Relaxed structures: Cu2FeSSe2

One point defect at a time was put into Cu2FeSSe2: Cu vacancy (next to 3 S); Fe-on-Cu antisite (next to 4 S); Se vacancy (site 2 of 4). The perfect cell has 36 atoms. Its lattice was held, and the atoms relaxed.

A neutral Cu vacancy (next to 3 S) in Cu2FeSSe2 (P3m1), 36-atom cell, spin-polarized, relaxed in PBEsol:
{"group": "P31m", "cell": {"a": 6.507, "c": 17.219}, "sites": [["Cu", "1a", 0, 0, 0.3939], ["Cu", "2b", "1/3", "2/3", 0.3943], ["Cu", "2b", "1/3", "2/3", 0.7462], ["Cu", "3c", 0, 0.3312, 0.8939], ["Cu", "3c", 0, 0.3318, 0.6314], ["Fe", "1a", 0, 0, 0.1211], ["Fe", "2b", "1/3", "2/3", 0.1212], ["Fe", "3c", 0, 0.3334, 0.1857], ["S", "3c", 0, 0.327, 0.7597], ["S", "3c", 0, 0.6657, 0.9276], ["Se", "1a", 0, 0, 0.2554], ["Se", "2b", "1/3", "2/3", 0.2555], ["Se", "3c", 0, 0.6661, 0.5786], ["Se", "3c", 0, 0.6665, 0.0714], ["Se", "3c", 0, 0.667, 0.4382]]}

A neutral Fe-on-Cu antisite (next to 4 S) in Cu2FeSSe2 (P3m1), 36-atom cell, spin-polarized, relaxed in PBEsol:
{"group": "P31m", "cell": {"a": 6.507, "c": 17.219}, "sites": [["Cu", "1a", 0, 0, 0.6287], ["Cu", "2b", "1/3", "2/3", 0.6293], ["Cu", "2b", "1/3", "2/3", 0.8966], ["Cu", "3c", 0, 0.6652, 0.3953], ["Cu", "3c", 0, 0.6661, 0.7347], ["Fe", "1a", 0, 0, 0.1879], ["Fe", "1a", 0, 0, 0.8902], ["Fe", "2b", "1/3", "2/3", 0.188], ["Fe", "3c", 0, 0.6665, 0.1235], ["S", "1a", 0, 0, 0.7605], ["S", "2b", "1/3", "2/3", 0.7598], ["S", "3c", 0, 0.3245, 0.9248], ["Se", "3c", 0, 0.332, 0.4373], ["Se", "3c", 0, 0.3329, 0.0779], ["Se", "3c", 0, 0.3344, 0.5772], ["Se", "3c", 0, 0.6669, 0.2577]]}

A neutral Se vacancy (site 2 of 4) in Cu2FeSSe2 (P3m1), 36-atom cell, spin-polarized, relaxed in PBEsol:
{"group": "P31m", "cell": {"a": 6.507, "c": 17.219}, "sites": [["Cu", "3c", 0, 0.2655, 0.4172], ["Cu", "3c", 0, 0.331, 0.7234], ["Cu", "3c", 0, 0.6672, 0.8973], ["Cu", "3c", 0, 0.7067, 0.6174], ["Fe", "3c", 0, 0.3309, 0.1316], ["Fe", "3c", 0, 0.6628, 0.1973], ["S", "1a", 0, 0, 0.9276], ["S", "2b", "1/3", "2/3", 0.9258], ["S", "3c", 0, 0.6658, 0.7504], ["Se", "1a", 0, 0, 0.0816], ["Se", "1a", 0, 0, 0.5166], ["Se", "2b", "1/3", "2/3", 0.084], ["Se", "2b", "1/3", "2/3", 0.4329], ["Se", "2b", "1/3", "2/3", 0.5737], ["Se", "3c", 0, 0.3293, 0.2669]]}
